Relaxed structures: InGaAlAs3

In InGaAlAs3, every Al atom was replaced by B or Sb. Each began in the structure of InGaAlAs3, and the atoms and the lattice relaxed within its symmetry.

InGaBAs3 (P3m1), relaxed in PBE:
{"group": "P3m1", "cell": {"a": 3.95, "c": 9.87}, "sites": [["As", "1a", 0, 0, 0.0108], ["As", "1b", "1/3", "2/3", 0.6251], ["As", "1c", "2/3", "1/3", 0.3527], ["B", "1b", "1/3", "2/3", 0.4163], ["Ga", "1c", "2/3", "1/3", 0.1013], ["In", "1a", 0, 0, 0.7438]]}

InGaSbAs3 (P3m1), held on the lattice of InGaAlAs3, relaxed in PBE:
{"group": "P3m1", "cell": {"a": 4.16, "c": 10.222}, "sites": [["As", "1a", 0, 0, 0.0173], ["As", "1b", "1/3", "2/3", 0.6826], ["As", "1c", "2/3", "1/3", 0.3025], ["Ga", "1c", "2/3", "1/3", 0.0666], ["In", "1a", 0, 0, 0.7667], ["Sb", "1b", "1/3", "2/3", 0.4142]]}
